Computed properties of BaCaZr2O6 (Cmcm)

BaCaZr2O6 was modelled from BaSrHf2O6 (Cmcm; itself made from SrHfO3 by substitution) by replacing Hf by Zr, then replacing Sr by Ca.

Structure relaxed by r2SCAN in the program VASP. Also run on that structure: the hybrid HSE06@PBE (GPAW). Relaxed separately: PBE (VASP).

Computing times, on virtual CPUs of a shared server
Method | k-points | One run
r2SCAN (VASP) | 4×4×3 | not given
r2SCAN (GPAW) | 4×4×3 | 32 min on 8 CPUs
PBE (VASP) | 4×4×3 | not given
MS2 (VASP) | 4×4×3 | not given
HSE06@PBE (GPAW) | 2×2×2 | 2.7 min on 8 CPUs
One run is the wall time to compute the 20-atom cell from scratch, at fixed geometry with those k-points, plus any analysis of its bands, orbitals and charges, which differs between methods.

Method | Band gap (eV) | Formation energy (eV/atom) | Volume per atom (Å³) | Harmonic-mean electron mass (m_e)
r2SCAN | 3.99 | −3.601 | 14.03 | 0.660
HSE06@PBE | 5.30 | n/a | n/a | n/a
PBE | 3.46 | −3.285 | 14.24 | 0.668

In r2SCAN the gap is nearly direct; the valence edge is mainly O p; the conduction edge is mainly Zr d.

At 0 K, the machine-learned potential MACE-MPA-0 finds it unstable, with imaginary vibration in a supercell of 80 atoms (down to 40i cm⁻¹).

The crystal is orthorhombic (Cmcm). Its primitive cell in fractional coordinates:
a, b, c = 5.822, 5.822, 8.277 Å; α, β, γ = 90°, 90°, 90.02°
O 0.9661 0.432 0.75
O 0.0339 0.568 0.25
O 0.432 0.9661 0.25
O 0.568 0.0339 0.75
O 0.2061 0.7939 0.5497
O 0.7939 0.2061 0.0497
O 0.7939 0.2061 0.4503
O 0.2061 0.7939 0.9503
O 0.2864 0.2864 0
O 0.7136 0.7136 0.5
O 0.7136 0.7136 0
O 0.2864 0.2864 0.5
Ca 0.9848 0.0152 0.75
Ca 0.0152 0.9848 0.25
Ba 0.4893 0.5107 0.75
Ba 0.5107 0.4893 0.25
Zr 0.5 0 0
Zr 0.5 0 0.5
Zr 0 0.5 0
Zr 0 0.5 0.5